Relaxed structures: LiBeN

In LiBeN, one N atom in 16 was replaced by P, Ge or As. All runs used one cell of 48 atoms, in which the atoms and the lattice relaxed.

LiBeN (P21/c), relaxed in HSE06:
{"group": "P2_1/c", "cell": {"a": 4.508, "b": 4.71, "c": 5.763, "beta": 125.12}, "sites": [["Be", "4e", 0.4192, 0.1073, 0.1071], ["Li", "4e", 0.1767, 0.5413, 0.9125], ["N", "4e", 0.3481, 0.1959, 0.8001]]}

LiBeN (P21/c), relaxed in HISS:
{"group": "P2_1/c", "cell": {"a": 4.497, "b": 4.702, "c": 5.742, "beta": 125.07}, "sites": [["Be", "4e", 0.4197, 0.1075, 0.1071], ["Li", "4e", 0.177, 0.5402, 0.9132], ["N", "4e", 0.3489, 0.1953, 0.8001]]}

P substituting for N in LiBeN (P21/c), 1 in 16, relaxed in HSE06:
48
Lattice="-3.2857 4.7748 4.8083 -3.4351 -4.8078 4.7363 5.9113 4.9184 4.8179" pbc="T T T"
Li -0.629 -0.391 1.858
Be 0.177 2.159 2.734
P -1.341 1.118 3.479
Li -2.308 -2.18 4.289
Be -0.262 -0.537 4.272
Be 4.239 4.302 4.284
Li 2.404 2.636 4.375
Li -2.409 2.828 4.549
Li 0.192 2.264 5.217
Be -1.806 0.571 5.424
Be 2.87 5.37 5.35
N -0.907 -0.768 5.737
N -1 3.885 5.737
N 3.511 3.852 5.723
N -2.53 -3.131 6.132
N 1.838 1.473 6.242
N -2.727 1.516 6.298
N 1.879 6.297 6.264
Be -1.831 -1.703 6.619
Be 2.555 2.905 6.649
Li 0.738 -0.164 6.732
Be -1.912 2.931 6.725
Li -3.926 -0.14 6.758
Li 0.644 4.645 6.78
Li 2.831 4.891 7.472
Li -1.518 5.066 7.633
Li -1.474 0.318 7.673
Be -3.403 1.897 7.729
Be 1.136 1.899 7.722
Be 1.209 6.708 7.737
N -2.584 -1.315 8.08
N 1.845 3.34 8.113
N -2.612 3.32 8.174
N 1.92 8.169 8.174
N -4.403 0.933 8.562
N 0.188 0.998 8.674
N 0.251 5.755 8.669
Be -3.674 -0.506 8.996
Be 0.925 4.278 9.078
Li -0.964 2.636 9.236
Be -5.034 0.584 10.045
Li -3.18 2.218 10.03
Li 1.418 6.989 10.019
Li 1.424 2.246 10.062
Be -0.475 5.326 10.121
N 0.235 3.878 10.559
Be -0.686 2.878 11.523
Li -0.261 5.01 12.392

P substituting for N in LiBeN (P21/c), 1 in 16, relaxed in PBEsol:
48
Lattice="-3.3022 4.7711 4.8243 -3.4586 -4.7987 4.7424 5.9116 4.9212 4.8073" pbc="T T T"
Li -0.632 -0.39 1.856
Be 0.165 2.162 2.739
P -1.372 1.136 3.47
Li -2.321 -2.158 4.291
Be -0.272 -0.515 4.271
Be 4.244 4.303 4.281
Li 2.397 2.643 4.367
Li -2.423 2.844 4.564
Li 0.172 2.248 5.224
Be 2.855 5.366 5.347
Be -1.842 0.576 5.418
N -0.927 -0.76 5.735
N 3.511 3.849 5.721
N -1.007 3.881 5.747
N -2.56 -3.124 6.141
N 1.817 1.472 6.238
N -2.756 1.521 6.306
N 1.866 6.293 6.268
Be -1.849 -1.695 6.631
Be 2.551 2.901 6.65
Li 0.72 -0.169 6.726
Be -1.923 2.931 6.742
Li -3.952 -0.145 6.764
Li 0.632 4.636 6.777
Li 2.816 4.894 7.476
Li -1.5 0.337 7.679
Be -3.443 1.91 7.738
Be 1.107 1.904 7.717
Li -1.535 5.073 7.653
Be 1.185 6.712 7.739
N -2.608 -1.302 8.091
N 1.832 3.342 8.113
N -2.637 3.333 8.185
N 1.913 8.168 8.181
N -4.443 0.942 8.576
N 0.154 1.009 8.675
N 0.225 5.758 8.675
Be -3.699 -0.496 9.014
Be 0.914 4.281 9.086
Li -0.988 2.654 9.243
Li -3.215 2.219 10.047
Li 1.398 6.98 10.031
Be -5.08 0.588 10.061
Li 1.405 2.239 10.067
Be -0.507 5.323 10.128
N 0.22 3.879 10.57
Be -0.691 2.87 11.546
Li -0.293 5.023 12.409

P substituting for N in LiBeN (P21/c), 1 in 16, relaxed in r2SCAN:
48
Lattice="-3.2949 4.7845 4.8214 -3.443 -4.8172 4.75 5.9306 4.9267 4.8345" pbc="T T T"
Li -0.63 -0.393 1.866
Be 0.175 2.159 2.744
P -1.342 1.117 3.493
Li -2.311 -2.18 4.301
Be -0.261 -0.538 4.286
Be 4.255 4.311 4.299
Li 2.411 2.641 4.387
Li -2.414 2.837 4.559
Li 0.193 2.262 5.236
Be -1.812 0.571 5.437
Be 2.875 5.379 5.364
N 3.523 3.86 5.74
N -0.908 -0.771 5.755
N -1 3.894 5.754
N -2.537 -3.137 6.151
N -2.734 1.519 6.316
N 1.846 1.475 6.263
N 1.887 6.31 6.284
Be -1.835 -1.708 6.639
Be -1.915 2.937 6.746
Be 2.567 2.909 6.67
Li 0.742 -0.168 6.752
Li -3.936 -0.144 6.775
Li 0.65 4.651 6.799
Li 2.843 4.903 7.496
Li -1.475 0.321 7.695
Be 1.14 1.903 7.746
Li -1.518 5.077 7.658
Be -3.412 1.9 7.751
Be 1.212 6.722 7.76
N -2.59 -1.32 8.103
N 1.855 3.346 8.139
N -2.619 3.326 8.197
N 1.929 8.185 8.199
N -4.413 0.933 8.589
N 0.188 0.999 8.698
N 0.253 5.766 8.695
Be -3.679 -0.507 9.024
Be 0.934 4.287 9.106
Li -0.964 2.645 9.262
Be -5.048 0.585 10.074
Li -3.184 2.219 10.061
Li 1.435 2.247 10.094
Li 1.426 7.001 10.051
Be -0.474 5.336 10.151
N 0.24 3.886 10.591
Be -0.684 2.885 11.557
Li -0.258 5.023 12.431

P substituting for N in LiBeN (P21/c), 1 in 16, relaxed in HISS:
48
Lattice="-3.2726 4.7686 4.7921 -3.4191 -4.8016 4.7219 5.9023 4.9095 4.8141" pbc="T T T"
Li -0.628 -0.393 1.855
Be 0.179 2.154 2.725
P -1.326 1.108 3.476
Li -2.298 -2.186 4.278
Be -0.255 -0.542 4.266
Be 4.232 4.295 4.278
Li 2.404 2.627 4.37
Li -2.399 2.816 4.535
Li 0.202 2.27 5.202
Be 2.871 5.361 5.341
Be -1.79 0.57 5.414
N -0.898 -0.766 5.726
N 3.507 3.849 5.712
N -0.996 3.883 5.721
N -2.512 -3.125 6.115
N 1.847 1.474 6.232
N -2.707 1.515 6.282
N 1.885 6.289 6.251
Be -1.82 -1.702 6.6
Be 2.556 2.902 6.637
Li 0.744 -0.157 6.721
Li -3.908 -0.133 6.742
Be -1.902 2.927 6.707
Li 0.65 4.645 6.769
Li 2.834 4.881 7.455
Li -1.507 5.053 7.608
Li -1.46 0.309 7.653
Be -3.381 1.892 7.709
Be 1.147 1.895 7.707
Be 1.219 6.697 7.721
N -2.572 -1.319 8.057
N 1.847 3.333 8.095
N -2.599 3.31 8.151
N 1.921 8.155 8.156
N -4.377 0.928 8.539
N 0.264 5.744 8.65
N 0.204 0.992 8.655
Be -3.655 -0.506 8.971
Be 0.932 4.271 9.056
Li -0.951 2.623 9.214
Be -5.007 0.584 10.016
Li -3.158 2.219 10.002
Li 1.431 2.248 10.036
Li 1.426 6.983 9.994
Be -0.461 5.319 10.096
N 0.242 3.875 10.531
Be -0.679 2.878 11.489
Li -0.245 4.994 12.358

Ge substituting for N in LiBeN (P21/c), 1 in 16, spin-polarized, relaxed in HSE06:
48
Lattice="-3.2129 4.8009 4.7877 -3.4775 -4.8869 4.6878 6.0814 5.0539 4.8941" pbc="T T T"
Li -0.823 -0.771 1.888
Be 0.353 2.303 2.756
Ge -1.325 1.175 3.267
Li -2.356 -2.242 4.217
Be -0.182 -0.507 4.33
Li 2.516 2.704 4.424
Be 4.361 4.38 4.351
Li -2.366 2.938 4.544
Li 0.308 2.31 5.249
Be -1.697 0.564 5.402
Be 3.022 5.474 5.425
N -0.931 3.953 5.723
N -0.744 -0.68 5.811
N 3.601 3.909 5.766
N -2.351 -3.054 6.114
N -2.634 1.562 6.221
N 1.939 1.535 6.283
Be -1.694 -1.639 6.629
Li -3.86 -0.142 6.701
Be -1.833 2.979 6.699
Be 2.648 2.964 6.688
Li 0.897 -0.129 6.756
Li 0.739 4.755 6.79
Li 2.877 4.971 7.552
Li -1.457 5.143 7.606
Li -1.314 0.339 7.668
Be -3.321 1.87 7.687
Be 1.257 1.936 7.775
Be 1.349 6.815 7.75
N -2.468 -1.265 8.07
N -2.586 3.328 8.134
N 1.955 3.385 8.152
N 2.112 8.253 8.236
N -4.361 0.901 8.468
N 0.319 1.018 8.715
N 0.418 5.837 8.686
Be -3.617 -0.519 8.941
Be 1.031 4.324 9.097
Li -0.871 2.658 9.26
Be -4.946 0.603 9.987
Li -3.124 2.251 10.039
Li 1.622 7.053 9.979
Be -0.331 5.412 10.123
Li 1.55 2.302 10.18
N 0.314 3.94 10.55
N -1.487 1.519 10.972
Be -0.528 2.878 11.537
Li -0.076 5.048 12.363

Ge substituting for N in LiBeN (P21/c), 1 in 16, spin-polarized, relaxed in PBEsol:
48
Lattice="-3.2331 4.7917 4.8112 -3.4904 -4.873 4.7123 6.0388 5.0382 4.8701" pbc="T T T"
Li -0.778 -0.706 1.865
Be 0.316 2.302 2.777
Ge -1.367 1.195 3.286
Li -2.353 -2.187 4.247
Be -0.206 -0.492 4.316
Be 4.333 4.368 4.335
Li 2.481 2.703 4.416
Li -2.38 2.948 4.57
Li 0.26 2.277 5.265
Be -1.754 0.549 5.397
Be 2.976 5.453 5.414
N -0.954 3.938 5.737
N -0.795 -0.708 5.79
N 3.575 3.89 5.757
N -2.423 -3.064 6.143
N -2.667 1.549 6.249
N 1.893 1.518 6.281
N 1.949 6.383 6.285
Be -1.73 -1.648 6.655
Li -3.903 -0.167 6.718
Li 0.862 -0.167 6.736
Be 2.621 2.946 6.689
Be -1.846 2.964 6.727
Li 0.701 4.72 6.79
Li 2.836 4.959 7.55
Li -1.365 0.365 7.68
Be -3.371 1.882 7.707
Li -1.488 5.142 7.652
Be 1.292 6.804 7.747
Be 1.201 1.931 7.771
N -2.496 -1.248 8.095
N 1.912 3.38 8.148
N -2.608 3.333 8.154
N 2.068 8.238 8.235
N -4.401 0.919 8.516
N 0.265 1.022 8.727
N 0.357 5.827 8.693
Be -3.646 -0.508 8.981
Be 0.994 4.317 9.109
Li -0.909 2.673 9.285
Be -5.007 0.6 10.03
Li -3.166 2.233 10.049
Li 1.569 7.025 9.997
Be -0.389 5.393 10.138
Li 1.514 2.274 10.181
N 0.283 3.928 10.574
Be -0.542 2.852 11.581
Li -0.144 5.059 12.4

Ge substituting for N in LiBeN (P21/c), 1 in 16, spin-polarized, relaxed in r2SCAN:
48
Lattice="-3.2232 4.8091 4.8001 -3.4819 -4.8947 4.704 6.0847 5.0565 4.9021" pbc="T T T"
Li -0.812 -0.752 1.885
Be 0.343 2.305 2.768
Ge -1.323 1.171 3.286
Li -2.356 -2.231 4.232
Be -0.186 -0.511 4.336
Li 2.514 2.708 4.431
Be 4.365 4.385 4.359
Li -2.368 2.935 4.548
Li 0.3 2.304 5.264
Be -1.709 0.558 5.41
Be 3.013 5.477 5.43
N -0.937 3.958 5.737
N -0.755 -0.692 5.82
N 3.602 3.912 5.777
N -2.37 -3.063 6.132
N -2.642 1.559 6.238
N 1.937 1.533 6.298
Be -1.704 -1.647 6.648
Li -3.878 -0.151 6.713
Be -1.838 2.98 6.717
Be 2.649 2.966 6.704
Li 0.893 -0.139 6.769
Li 0.735 4.752 6.806
Li 2.883 4.981 7.569
Li -1.467 5.152 7.634
Li -1.324 0.344 7.686
Be -3.334 1.873 7.705
Be 1.251 1.938 7.793
Be 1.341 6.823 7.766
N -2.475 -1.268 8.093
N -2.588 3.328 8.158
N 1.953 3.39 8.17
N 2.106 8.264 8.254
N -4.373 0.905 8.496
N 0.311 1.017 8.735
N 0.408 5.844 8.706
Be -3.623 -0.517 8.969
Be 1.03 4.329 9.121
Li -0.875 2.667 9.283
Be -4.966 0.602 10.016
Li 1.614 7.06 10.007
Li -3.13 2.246 10.061
Be -0.34 5.417 10.15
Li 1.553 2.294 10.21
N 0.314 3.944 10.581
N -1.493 1.518 11.003
Be -0.529 2.879 11.573
Li -0.087 5.063 12.403

Ge substituting for N in LiBeN (P21/c), 1 in 16, spin-polarized, relaxed in HISS:
48
Lattice="-3.1988 4.7986 4.7699 -3.4629 -4.8847 4.67 6.0782 5.0513 4.892" pbc="T T T"
Li -0.832 -0.785 1.888
Be 0.364 2.296 2.739
Ge -1.306 1.163 3.257
Li -2.348 -2.257 4.202
Be -0.171 -0.51 4.328
Be 4.356 4.377 4.347
Li 2.52 2.698 4.419
Li -2.356 2.926 4.525
Li 0.324 2.321 5.23
Be -1.678 0.569 5.388
Be 3.024 5.47 5.414
N -0.922 3.954 5.706
N -0.732 -0.668 5.803
N 3.597 3.91 5.756
N -2.308 -3.047 6.095
N -2.613 1.566 6.201
N 1.952 1.539 6.271
Be -1.675 -1.635 6.609
Li -3.836 -0.132 6.682
Be -1.823 2.981 6.677
Be 2.65 2.965 6.675
Li 0.902 -0.113 6.751
Li 0.75 4.761 6.779
Li 2.885 4.967 7.534
Li -1.297 0.332 7.643
Li -1.44 5.135 7.574
Be -3.296 1.867 7.663
Be 1.368 6.809 7.738
Be 1.271 1.936 7.759
N -2.456 -1.272 8.043
N -2.576 3.322 8.11
N 1.962 3.381 8.136
N 2.117 8.247 8.22
N -4.333 0.895 8.436
N 0.336 1.014 8.692
N 0.44 5.831 8.668
Be -3.594 -0.518 8.911
Be 1.041 4.321 9.076
Li -0.861 2.65 9.232
Be -4.912 0.604 9.951
Li -3.106 2.253 10.016
Li 1.632 7.056 9.955
Be -0.313 5.41 10.097
Li 1.552 2.308 10.152
N 0.32 3.938 10.52
N -1.461 1.52 10.943
Be -0.528 2.887 11.497
Li -0.055 5.039 12.328

As substituting for N in LiBeN (P21/c), 1 in 16, relaxed in HSE06:
48
Lattice="-3.2631 4.8147 4.8084 -3.4586 -4.8542 4.7101 5.9849 5.0031 4.853" pbc="T T T"
Li -0.741 -0.608 1.88
Be 0.325 2.229 2.724
As -1.328 1.178 3.355
Li -2.333 -2.232 4.251
Be -0.216 -0.523 4.273
Be 4.272 4.359 4.315
Li 2.453 2.68 4.395
Li -2.417 2.881 4.547
Li 0.236 2.308 5.248
Be -1.777 0.626 5.409
Be 2.925 5.443 5.393
N -0.838 -0.661 5.746
N -0.973 3.933 5.739
N 3.53 3.897 5.744
N -2.361 -3.072 6.118
N 1.882 1.513 6.27
N -2.717 1.562 6.266
N 1.918 6.376 6.288
Be -1.746 -1.628 6.604
Li -3.915 -0.132 6.729
Li 0.799 -0.127 6.739
Be -1.892 2.97 6.719
Be 2.584 2.95 6.671
Li 0.682 4.718 6.786
Li 2.835 4.953 7.517
Li -1.48 5.118 7.617
Li -1.415 0.362 7.671
Be -3.38 1.894 7.717
Be 1.186 1.933 7.759
Be 1.252 6.787 7.756
N -2.529 -1.278 8.065
N 1.885 3.384 8.141
N -2.605 3.326 8.172
N 1.962 8.252 8.206
N -4.4 0.916 8.511
N 0.238 1.029 8.705
N 0.314 5.819 8.692
Be -3.659 -0.51 8.963
Be 0.954 4.321 9.098
Li -0.941 2.664 9.255
Be -4.983 0.607 10.021
Li -3.184 2.26 10.049
Li 1.479 7.061 10.015
Li 1.46 2.288 10.14
Be -0.424 5.397 10.137
N 0.249 3.931 10.568
Be -0.656 2.915 11.535
Li -0.195 5.06 12.394

As substituting for N in LiBeN (P21/c), 1 in 16, relaxed in PBEsol:
48
Lattice="-3.2829 4.8105 4.8241 -3.4829 -4.8428 4.7161 5.9846 5.0028 4.8398" pbc="T T T"
Li -0.74 -0.595 1.872
Be 0.319 2.226 2.735
As -1.361 1.202 3.343
Li -2.346 -2.21 4.254
Be -0.23 -0.497 4.266
Be 4.273 4.357 4.309
Li 2.442 2.685 4.386
Li -2.435 2.898 4.563
Li 0.212 2.286 5.261
Be -1.818 0.632 5.397
Be 2.908 5.438 5.389
N -0.863 -0.651 5.739
N -0.981 3.925 5.748
N 3.528 3.893 5.74
N -2.39 -3.068 6.129
N 1.86 1.511 6.266
N -2.751 1.569 6.271
N 1.901 6.37 6.29
Be -1.768 -1.617 6.616
Li -3.942 -0.138 6.736
Li 0.779 -0.135 6.729
Be 2.58 2.945 6.671
Be -1.906 2.969 6.734
Li 0.671 4.706 6.779
Li 2.822 4.953 7.523
Li -1.493 5.12 7.637
Li -1.446 0.384 7.674
Be -3.424 1.907 7.724
Be 1.156 1.937 7.754
Be 1.222 6.788 7.755
N -2.553 -1.262 8.075
N 1.872 3.384 8.141
N -2.634 3.341 8.18
N 1.949 8.249 8.211
N -4.443 0.926 8.524
N 0.199 1.04 8.704
N 0.283 5.819 8.695
Be -3.687 -0.501 8.98
Be 0.939 4.322 9.104
Li -0.969 2.681 9.261
Be -5.032 0.61 10.037
Li 1.454 7.051 10.024
Li -3.222 2.263 10.062
Li 1.443 2.282 10.146
Be -0.46 5.393 10.143
N 0.23 3.931 10.577
Be -0.665 2.906 11.557
Li -0.233 5.07 12.407

As substituting for N in LiBeN (P21/c), 1 in 16, relaxed in r2SCAN:
48
Lattice="-3.2737 4.8238 4.821 -3.467 -4.8624 4.7236 6.0034 5.0098 4.8679" pbc="T T T"
Li -0.743 -0.604 1.884
Be 0.325 2.227 2.735
As -1.329 1.179 3.367
Li -2.337 -2.233 4.263
Be -0.218 -0.524 4.284
Be 4.287 4.366 4.328
Li 2.458 2.685 4.407
Li -2.423 2.888 4.556
Li 0.236 2.304 5.269
Be -1.785 0.626 5.419
Be 2.928 5.451 5.405
N -0.841 -0.664 5.761
N -0.972 3.94 5.756
N 3.541 3.904 5.76
N -2.367 -3.08 6.137
N 1.889 1.515 6.29
N -2.725 1.566 6.282
N 1.924 6.387 6.307
Be -1.751 -1.632 6.623
Li -3.925 -0.135 6.747
Be -1.896 2.976 6.738
Be 2.595 2.954 6.691
Li 0.802 -0.132 6.757
Li 0.689 4.722 6.804
Li 2.848 4.963 7.541
Li -1.478 5.128 7.641
Li -1.419 0.365 7.69
Be -3.391 1.898 7.736
Be 1.188 1.936 7.783
Be 1.251 6.798 7.777
N -2.535 -1.282 8.086
N -2.612 3.332 8.193
N 1.894 3.388 8.166
N 1.968 8.266 8.229
N -4.41 0.917 8.537
N 0.235 1.03 8.728
N 0.314 5.828 8.717
Be -3.663 -0.51 8.989
Be 0.96 4.328 9.125
Li -0.943 2.671 9.281
Be -4.998 0.608 10.049
Li 1.485 7.072 10.045
Li -3.19 2.26 10.077
Li 1.47 2.289 10.174
Be -0.426 5.406 10.166
N 0.252 3.938 10.599
Be -0.655 2.92 11.569
Li -0.196 5.072 12.43

As substituting for N in LiBeN (P21/c), 1 in 16, relaxed in HISS:
48
Lattice="-3.2484 4.8095 4.7923 -3.4426 -4.8492 4.695 5.9771 4.9968 4.8506" pbc="T T T"
Li -0.744 -0.617 1.881
Be 0.326 2.225 2.712
As -1.31 1.165 3.354
Li -2.324 -2.24 4.237
Be -0.208 -0.529 4.269
Be 4.268 4.353 4.311
Li 2.455 2.673 4.391
Li -2.405 2.87 4.532
Li 0.25 2.318 5.23
Be -1.758 0.626 5.4
Be 2.928 5.437 5.385
N -0.827 -0.658 5.737
N -0.968 3.933 5.724
N 3.528 3.896 5.735
N -2.341 -3.065 6.098
N 1.892 1.516 6.26
N -2.695 1.563 6.251
N 1.927 6.371 6.277
Be -1.734 -1.627 6.586
Li -3.894 -0.124 6.712
Li 0.805 -0.117 6.731
Be 2.586 2.949 6.659
Be -1.88 2.967 6.701
Li 0.688 4.72 6.777
Li 2.839 4.946 7.5
Li -1.471 5.109 7.59
Li -1.4 0.352 7.651
Be -3.356 1.889 7.697
Be 1.198 1.93 7.744
Be 1.265 6.777 7.743
N -2.517 -1.284 8.043
N -2.59 3.316 8.15
N 1.888 3.378 8.123
N 1.966 8.241 8.189
N -4.373 0.912 8.486
N 0.256 1.023 8.686
N 0.331 5.809 8.675
Be -3.639 -0.509 8.937
Be 0.963 4.316 9.077
Li -0.926 2.652 9.232
Be -4.954 0.608 9.99
Li -3.16 2.261 10.024
Li 1.489 7.057 9.991
Li 1.467 2.292 10.114
Be -0.408 5.393 10.114
N 0.258 3.93 10.54
Be -0.648 2.918 11.501
Li -0.177 5.047 12.361
